Relaxed structures: BeHgZn2Te4

In BeHgZn2Te4, one Zn atom in 10 (site 2 of 2) was replaced by Ga, Cd or In. All runs used one cell of 40 atoms, in which the atoms and the lattice relaxed.

BeHgZn2Te4 (I-4), relaxed in r2SCAN+D3(BJ)-ATM (our DFT code):
{"group": "I-4", "cell": {"a": 6.075, "c": 12.161}, "sites": [["Be", "2c", 0, 0.5, 0.25], ["Hg", "2a", 0, 0, 0], ["Te", "8g", 0.2238, 0.2507, 0.3643], ["Zn", "2b", 0, 0, 0.5], ["Zn", "2d", 0, 0.5, 0.75]]}

BeHgZn2Te4 (I-4), relaxed in PBEsol0+SOC (our DFT code):
{"group": "I-4", "cell": {"a": 6.03, "c": 12.079}, "sites": [["Be", "2c", 0, 0.5, 0.25], ["Hg", "2a", 0, 0, 0], ["Te", "8g", 0.2251, 0.2531, 0.3648], ["Zn", "2b", 0, 0, 0.5], ["Zn", "2d", 0, 0.5, 0.75]]}

Ga substituting for Zn (site 2 of 2) in BeHgZn2Te4 (I-4), 1 in 10, relaxed in r2SCAN (our DFT code):
{"group": "I-4", "cell": {"a": 13.725, "c": 12.219}, "sites": [["Be", "2a", 0, 0, 0], ["Be", "8g", 0.0997, 0.3027, 0.4996], ["Ga", "2b", 0, 0, 0.5], ["Hg", "2d", 0, 0.5, 0.75], ["Hg", "8g", 0.0993, 0.7981, 0.2483], ["Te", "8g", 0.0401, 0.6448, 0.3855], ["Te", "8g", 0.0473, 0.1673, 0.6191], ["Te", "8g", 0.0553, 0.1389, 0.1145], ["Te", "8g", 0.0589, 0.6546, 0.8866], ["Te", "8g", 0.2383, 0.2451, 0.3863], ["Zn", "2c", 0, 0.5, 0.25], ["Zn", "8g", 0.101, 0.7985, 0.7513], ["Zn", "8g", 0.1011, 0.299, 0.9999]]}

Ga substituting for Zn (site 2 of 2) in BeHgZn2Te4 (I-4), 1 in 10, relaxed in r2SCAN+D3(BJ)-ATM (our DFT code):
{"group": "I-4", "cell": {"a": 13.661, "c": 12.156}, "sites": [["Be", "2a", 0, 0, 0], ["Be", "8g", 0.0997, 0.3028, 0.4995], ["Ga", "2b", 0, 0, 0.5], ["Hg", "2d", 0, 0.5, 0.75], ["Hg", "8g", 0.0992, 0.7983, 0.2484], ["Te", "8g", 0.0401, 0.6447, 0.3856], ["Te", "8g", 0.0473, 0.1674, 0.619], ["Te", "8g", 0.0554, 0.1388, 0.1145], ["Te", "8g", 0.0589, 0.6546, 0.8866], ["Te", "8g", 0.2382, 0.2452, 0.3863], ["Zn", "2c", 0, 0.5, 0.25], ["Zn", "8g", 0.1011, 0.7984, 0.7513], ["Zn", "8g", 0.1012, 0.2989, 0.9999]]}

Ga substituting for Zn (site 2 of 2) in BeHgZn2Te4 (I-4), 1 in 10, relaxed in HSE06 (VASP):
{"group": "I-4", "cell": {"a": 13.726, "c": 12.221}, "sites": [["Be", "2a", 0, 0, 0], ["Be", "8g", 0.0997, 0.3028, 0.4996], ["Ga", "2b", 0, 0, 0.5], ["Hg", "2d", 0, 0.5, 0.75], ["Hg", "8g", 0.0993, 0.7984, 0.2485], ["Te", "8g", 0.0395, 0.6458, 0.3857], ["Te", "8g", 0.0482, 0.168, 0.6187], ["Te", "8g", 0.0542, 0.1382, 0.1144], ["Te", "8g", 0.0595, 0.6536, 0.8866], ["Te", "8g", 0.2375, 0.2464, 0.3864], ["Zn", "2c", 0, 0.5, 0.25], ["Zn", "8g", 0.1011, 0.7985, 0.7512], ["Zn", "8g", 0.1012, 0.2989, 0.9998]]}

Cd substituting for Zn (site 2 of 2) in BeHgZn2Te4 (I-4), 1 in 10, relaxed in r2SCAN (our DFT code):
{"group": "I-4", "cell": {"a": 13.713, "c": 12.229}, "sites": [["Be", "2a", 0, 0, 0], ["Be", "8g", 0.0995, 0.3031, 0.5001], ["Cd", "2b", 0, 0, 0.5], ["Hg", "2d", 0, 0.5, 0.75], ["Hg", "8g", 0.1001, 0.7985, 0.2476], ["Te", "8g", 0.0402, 0.6452, 0.3849], ["Te", "8g", 0.0477, 0.1691, 0.6207], ["Te", "8g", 0.0554, 0.139, 0.1146], ["Te", "8g", 0.058, 0.6546, 0.8873], ["Te", "8g", 0.2378, 0.2448, 0.3866], ["Zn", "2c", 0, 0.5, 0.25], ["Zn", "8g", 0.1007, 0.798, 0.7518], ["Zn", "8g", 0.1019, 0.2991, 0.0007]]}

Cd substituting for Zn (site 2 of 2) in BeHgZn2Te4 (I-4), 1 in 10, relaxed in PBEsol (our DFT code):
{"group": "I-4", "cell": {"a": 13.588, "c": 12.124}, "sites": [["Be", "2a", 0, 0, 0], ["Be", "8g", 0.0994, 0.3031, 0.5], ["Cd", "2b", 0, 0, 0.5], ["Hg", "2d", 0, 0.5, 0.75], ["Hg", "8g", 0.1002, 0.7986, 0.2477], ["Te", "8g", 0.0401, 0.6453, 0.3851], ["Te", "8g", 0.0478, 0.1692, 0.6204], ["Te", "8g", 0.055, 0.1388, 0.1144], ["Te", "8g", 0.0583, 0.6544, 0.8874], ["Te", "8g", 0.2375, 0.245, 0.3869], ["Zn", "2c", 0, 0.5, 0.25], ["Zn", "8g", 0.1009, 0.7982, 0.7518], ["Zn", "8g", 0.1018, 0.299, 0.0006]]}

Cd substituting for Zn (site 2 of 2) in BeHgZn2Te4 (I-4), 1 in 10, relaxed in r2SCAN+D3(BJ)-ATM (our DFT code):
{"group": "I-4", "cell": {"a": 13.647, "c": 12.169}, "sites": [["Be", "2a", 0, 0, 0], ["Be", "8g", 0.0995, 0.3032, 0.5001], ["Cd", "2b", 0, 0, 0.5], ["Hg", "2d", 0, 0.5, 0.75], ["Hg", "8g", 0.1, 0.7986, 0.2476], ["Te", "8g", 0.0402, 0.6451, 0.385], ["Te", "8g", 0.0477, 0.1693, 0.6206], ["Te", "8g", 0.0554, 0.1389, 0.1146], ["Te", "8g", 0.058, 0.6546, 0.8874], ["Te", "8g", 0.2376, 0.2448, 0.3867], ["Zn", "2c", 0, 0.5, 0.25], ["Zn", "8g", 0.1008, 0.798, 0.7518], ["Zn", "8g", 0.102, 0.299, 0.0007]]}

Cd substituting for Zn (site 2 of 2) in BeHgZn2Te4 (I-4), 1 in 10, relaxed in HSE06 (VASP):
{"group": "I-4", "cell": {"a": 13.711, "c": 12.238}, "sites": [["Be", "2a", 0, 0, 0], ["Be", "8g", 0.0995, 0.303, 0.5001], ["Cd", "2b", 0, 0, 0.5], ["Hg", "2d", 0, 0.5, 0.75], ["Hg", "8g", 0.1001, 0.7987, 0.2479], ["Te", "8g", 0.0394, 0.6462, 0.3852], ["Te", "8g", 0.0485, 0.1694, 0.6202], ["Te", "8g", 0.0542, 0.1383, 0.1145], ["Te", "8g", 0.0588, 0.6536, 0.8873], ["Te", "8g", 0.2371, 0.2459, 0.3868], ["Zn", "2c", 0, 0.5, 0.25], ["Zn", "8g", 0.1008, 0.7982, 0.7517], ["Zn", "8g", 0.1018, 0.2991, 0.0006]]}

Cd substituting for Zn (site 2 of 2) in BeHgZn2Te4 (I-4), 1 in 10, relaxed in PBEsol0+SOC (our DFT code):
{"group": "I-4", "cell": {"a": 13.539, "c": 12.089}, "sites": [["Be", "2a", 0, 0, 0], ["Be", "8g", 0.0995, 0.3029, 0.5001], ["Cd", "2b", 0, 0, 0.5], ["Hg", "2d", 0, 0.5, 0.75], ["Hg", "8g", 0.1002, 0.7986, 0.2479], ["Te", "8g", 0.0402, 0.6463, 0.3846], ["Te", "8g", 0.0486, 0.1686, 0.6208], ["Te", "8g", 0.054, 0.1391, 0.115], ["Te", "8g", 0.0582, 0.6535, 0.8866], ["Te", "8g", 0.2378, 0.246, 0.3863], ["Zn", "2c", 0, 0.5, 0.25], ["Zn", "8g", 0.1009, 0.7983, 0.7517], ["Zn", "8g", 0.1017, 0.2991, 0.0006]]}

In substituting for Zn (site 2 of 2) in BeHgZn2Te4 (I-4), 1 in 10, relaxed in r2SCAN (our DFT code):
{"group": "I-4", "cell": {"a": 13.741, "c": 12.305}, "sites": [["Be", "2a", 0, 0, 0], ["Be", "8g", 0.1, 0.3032, 0.4987], ["Hg", "2d", 0, 0.5, 0.75], ["Hg", "8g", 0.0978, 0.7947, 0.2454], ["In", "2b", 0, 0, 0.5], ["Te", "8g", 0.0397, 0.6441, 0.3861], ["Te", "8g", 0.0486, 0.1698, 0.6228], ["Te", "8g", 0.056, 0.1389, 0.1132], ["Te", "8g", 0.0592, 0.6547, 0.8872], ["Te", "8g", 0.238, 0.2441, 0.3869], ["Zn", "2c", 0, 0.5, 0.25], ["Zn", "8g", 0.1011, 0.2994, 0.9999], ["Zn", "8g", 0.1027, 0.7982, 0.7531]]}

In substituting for Zn (site 2 of 2) in BeHgZn2Te4 (I-4), 1 in 10, relaxed in PBEsol (our DFT code):
{"group": "I-4", "cell": {"a": 13.62, "c": 12.194}, "sites": [["Be", "2a", 0, 0, 0], ["Be", "8g", 0.0999, 0.3033, 0.4985], ["Hg", "2d", 0, 0.5, 0.75], ["Hg", "8g", 0.0981, 0.7953, 0.246], ["In", "2b", 0, 0, 0.5], ["Te", "8g", 0.0398, 0.6443, 0.3862], ["Te", "8g", 0.0488, 0.1707, 0.623], ["Te", "8g", 0.0555, 0.1387, 0.1132], ["Te", "8g", 0.0594, 0.6543, 0.8872], ["Te", "8g", 0.2378, 0.2446, 0.3871], ["Zn", "2c", 0, 0.5, 0.25], ["Zn", "8g", 0.101, 0.2993, 0.9999], ["Zn", "8g", 0.103, 0.7982, 0.7531]]}

In substituting for Zn (site 2 of 2) in BeHgZn2Te4 (I-4), 1 in 10, relaxed in r2SCAN+D3(BJ)-ATM (our DFT code):
{"group": "I-4", "cell": {"a": 13.667, "c": 12.252}, "sites": [["Be", "2a", 0, 0, 0], ["Be", "8g", 0.1, 0.3031, 0.4987], ["Hg", "2d", 0, 0.5, 0.75], ["Hg", "8g", 0.0977, 0.7946, 0.2453], ["In", "2b", 0, 0, 0.5], ["Te", "8g", 0.0397, 0.6439, 0.3863], ["Te", "8g", 0.0486, 0.1697, 0.6228], ["Te", "8g", 0.0561, 0.1388, 0.113], ["Te", "8g", 0.0593, 0.6548, 0.8872], ["Te", "8g", 0.2379, 0.244, 0.387], ["Zn", "2c", 0, 0.5, 0.25], ["Zn", "8g", 0.101, 0.2994, 0.9999], ["Zn", "8g", 0.1028, 0.7982, 0.7531]]}

In substituting for Zn (site 2 of 2) in BeHgZn2Te4 (I-4), 1 in 10, relaxed in HSE06 (VASP):
{"group": "I-4", "cell": {"a": 13.741, "c": 12.31}, "sites": [["Be", "2a", 0, 0, 0], ["Be", "8g", 0.0999, 0.3031, 0.4988], ["Hg", "2d", 0, 0.5, 0.75], ["Hg", "8g", 0.0981, 0.7953, 0.246], ["In", "2b", 0, 0, 0.5], ["Te", "8g", 0.0391, 0.6452, 0.3862], ["Te", "8g", 0.0492, 0.1701, 0.6221], ["Te", "8g", 0.0546, 0.1383, 0.1132], ["Te", "8g", 0.06, 0.6536, 0.8872], ["Te", "8g", 0.2373, 0.2454, 0.387], ["Zn", "2c", 0, 0.5, 0.25], ["Zn", "8g", 0.101, 0.2993, 0.9998], ["Zn", "8g", 0.1028, 0.7984, 0.7531]]}
